Relaxed structures: Si

Films of Si with (10-11) faces were cut to different thicknesses. Hydrogen caps every broken bond. The in-plane lattice was held at the bulk's, and all atoms relaxed.

The (10-11) surface of Si (P63/mmc), 4.4 Å film, hydrogen-capped, relaxed in HSE06:
12
Lattice="7.3995 -0.0006 0 -0.9911 3.6999 0 0 0 19.46" pbc="T T F"
H -0.404 1.875 6.506
H 3.9 3.028 7.813
Si 6.735 1.804 7.974
H 2.216 2.576 7.962
Si 5.125 3.356 8.573
Si 1.294 2.329 9.093
Si 2.142 0.574 10.367
Si 4.719 3.247 10.887
H 1.22 0.327 11.498
Si 4.1 1.098 11.486
H 5.944 3.575 11.647
H 3.839 1.029 12.954

The (10-11) surface of Si (P63/mmc), 4.4 Å film, hydrogen-capped, relaxed in PBEsol:
12
Lattice="7.3912 0 0 -0.9897 3.6947 0 0 0 19.46" pbc="T T F"
H -0.406 1.871 6.493
H 3.858 3.013 7.829
Si 6.72 1.8 7.974
H 2.23 2.577 7.959
Si 5.11 3.349 8.574
Si 1.288 2.325 9.094
Si 2.144 0.574 10.366
Si 4.724 3.245 10.886
H 1.203 0.322 11.501
Si 4.103 1.099 11.486
H 5.976 3.581 11.631
H 3.838 1.028 12.967

The (10-11) surface of Si (P63/mmc), 4.4 Å film, hydrogen-capped, relaxed in r2SCAN:
12
Lattice="7.4096 0.0012 0 -0.9916 3.7017 0 0 0 19.46" pbc="T T F"
H -0.407 1.875 6.509
H 3.901 3.029 7.82
Si 6.739 1.805 7.977
H 2.206 2.575 7.96
Si 5.129 3.358 8.573
Si 1.29 2.329 9.095
Si 2.152 0.576 10.365
Si 4.73 3.251 10.887
H 1.235 0.331 11.5
Si 4.112 1.102 11.483
H 5.958 3.58 11.64
H 3.849 1.031 12.951

The (10-11) surface of Si (P63/mmc), 7.3 Å film, hydrogen-capped, relaxed in HSE06:
16
Lattice="7.3995 -0.0006 0 -0.9911 3.6999 0 0 0 22.3981" pbc="T T F"
H -0.34 1.892 6.518
H 3.956 3.042 7.719
Si 6.781 1.816 7.984
H 2.289 2.596 8.015
Si 5.143 3.361 8.543
Si 1.337 2.341 9.118
Si 2.079 0.557 10.432
Si 4.751 3.256 10.864
Si 4.102 1.099 11.534
Si 0.366 0.098 11.966
Si 0.117 2.014 13.28
Si 3.71 0.994 13.856
H 6.564 1.758 14.383
Si 2.073 2.538 14.415
H 4.897 1.312 14.679
H 1.794 2.463 15.88

The (10-11) surface of Si (P63/mmc), 7.3 Å film, hydrogen-capped, relaxed in PBEsol:
16
Lattice="7.3912 0 0 -0.9897 3.6947 0 0 0 22.3981" pbc="T T F"
H -0.342 1.888 6.509
H 3.918 3.029 7.731
Si 6.769 1.813 7.987
H 2.308 2.598 8.013
Si 5.13 3.354 8.546
Si 1.336 2.338 9.121
Si 2.078 0.557 10.434
Si 4.745 3.251 10.863
Si 4.099 1.098 11.535
Si 0.365 0.098 11.964
Si 0.117 2.011 13.277
Si 3.714 0.995 13.852
H 6.536 1.751 14.385
Si 2.075 2.536 14.411
H 4.926 1.32 14.667
H 1.795 2.461 15.889

The (10-11) surface of Si (P63/mmc), 7.3 Å film, hydrogen-capped, relaxed in r2SCAN:
16
Lattice="7.4096 0.0012 0 -0.9916 3.7017 0 0 0 22.3981" pbc="T T F"
H -0.347 1.891 6.52
H 3.959 3.044 7.721
Si 6.785 1.817 7.986
H 2.282 2.595 8.011
Si 5.146 3.362 8.543
Si 1.334 2.341 9.117
Si 2.082 0.558 10.431
Si 4.759 3.258 10.865
Si 4.108 1.1 11.533
Si 0.367 0.098 11.967
Si 0.123 2.017 13.281
Si 3.72 0.997 13.855
H 6.585 1.764 14.387
Si 2.082 2.541 14.412
H 4.908 1.315 14.677
H 1.804 2.467 15.878

The (10-11) surface of Si (P63/mmc), 10.3 Å film, hydrogen-capped, relaxed in HSE06:
20
Lattice="7.3995 -0.0006 0 -0.9911 3.6999 0 0 0 25.3361" pbc="T T F"
H -0.362 1.886 6.505
H 3.93 3.036 7.762
Si 6.763 1.812 7.971
H 2.269 2.591 8.005
Si 5.139 3.359 8.551
Si 1.317 2.335 9.108
Si 2.068 0.554 10.42
Si 4.766 3.26 10.877
Si 4.092 1.096 11.505
Si 0.387 0.104 11.994
Si 0.077 2.003 13.343
Si 3.771 1.01 13.831
Si 2.105 2.547 14.459
Si 5.794 1.552 14.916
Si 5.555 3.471 16.228
Si 1.733 2.447 16.785
H 4.603 3.216 17.331
Si 1.1 0.295 17.365
H 2.941 2.771 17.574
H 0.825 0.221 18.831

The (10-11) surface of Si (P63/mmc), 10.3 Å film, hydrogen-capped, relaxed in r2SCAN:
20
Lattice="7.4096 0.0012 0 -0.9916 3.7017 0 0 0 25.3361" pbc="T T F"
H -0.372 1.884 6.508
H 3.929 3.036 7.766
Si 6.764 1.812 7.974
H 2.258 2.588 7.997
Si 5.139 3.36 8.552
Si 1.311 2.335 9.106
Si 2.071 0.555 10.417
Si 4.771 3.262 10.879
Si 4.095 1.097 11.504
Si 0.386 0.103 11.992
Si 0.078 2.005 13.344
Si 3.779 1.012 13.832
Si 2.111 2.549 14.458
Si 5.803 1.555 14.919
Si 5.571 3.476 16.23
Si 1.744 2.451 16.784
H 4.625 3.223 17.339
Si 1.11 0.297 17.363
H 2.954 2.775 17.57
H 0.836 0.224 18.828

The (10-11) surface of Si (P63/mmc), 13.2 Å film, hydrogen-capped, relaxed in HSE06:
24
Lattice="7.3995 -0.0006 0 -0.9911 3.6999 0 0 0 28.2742" pbc="T T F"
H -0.344 1.891 6.506
H 3.941 3.039 7.743
Si 6.773 1.814 7.97
H 2.282 2.594 8.022
Si 5.144 3.361 8.542
Si 1.322 2.337 9.118
Si 2.068 0.554 10.431
Si 4.763 3.259 10.867
Si 4.096 1.097 11.508
Si 0.377 0.101 11.992
Si 0.07 2.002 13.338
Si 3.783 1.013 13.838
Si 2.098 2.545 14.436
Si 5.811 1.557 14.936
Si 5.504 3.457 16.282
Si 1.785 2.461 16.766
Si 1.118 0.299 17.407
Si 3.813 3.004 17.843
Si 4.559 1.221 19.156
Si 0.737 0.197 19.732
H 3.599 0.964 20.253
Si 6.507 1.743 20.304
H 1.939 0.52 20.531
H 6.225 1.668 21.769

The (10-11) surface of Si (P63/mmc), 13.2 Å film, hydrogen-capped, relaxed in PBEsol:
24
Lattice="7.3912 0 0 -0.9897 3.6947 0 0 0 28.2742" pbc="T T F"
H -0.342 1.888 6.501
H 3.908 3.027 7.759
Si 6.766 1.812 7.978
H 2.307 2.598 8.028
Si 5.135 3.355 8.551
Si 1.323 2.334 9.125
Si 2.069 0.554 10.438
Si 4.758 3.255 10.872
Si 4.093 1.097 11.514
Si 0.376 0.101 11.993
Si 0.07 1.999 13.338
Si 3.779 1.012 13.84
Si 2.095 2.541 14.434
Si 5.805 1.555 14.936
Si 5.498 3.453 16.281
Si 1.781 2.457 16.76
Si 1.116 0.299 17.402
Si 3.806 2.999 17.837
Si 4.551 1.219 19.149
Si 0.74 0.198 19.723
H 3.567 0.956 20.246
Si 6.5 1.741 20.296
H 1.967 0.527 20.515
H 6.217 1.665 21.773

The (10-11) surface of Si (P63/mmc), 13.2 Å film, hydrogen-capped, relaxed in r2SCAN:
24
Lattice="7.4096 0.0012 0 -0.9916 3.7017 0 0 0 28.2742" pbc="T T F"
H -0.351 1.89 6.507
H 3.945 3.04 7.742
Si 6.777 1.816 7.972
H 2.276 2.593 8.016
Si 5.147 3.362 8.542
Si 1.319 2.337 9.115
Si 2.072 0.555 10.428
Si 4.769 3.261 10.867
Si 4.1 1.098 11.506
Si 0.377 0.101 11.989
Si 0.071 2.003 13.338
Si 3.788 1.015 13.838
Si 2.102 2.547 14.436
Si 5.819 1.559 14.936
Si 5.513 3.46 16.285
Si 1.79 2.463 16.768
Si 1.121 0.3 17.407
Si 3.818 3.007 17.847
Si 4.571 1.224 19.159
Si 0.743 0.199 19.733
H 3.614 0.968 20.258
Si 6.522 1.747 20.303
H 1.945 0.521 20.532
H 6.241 1.672 21.767
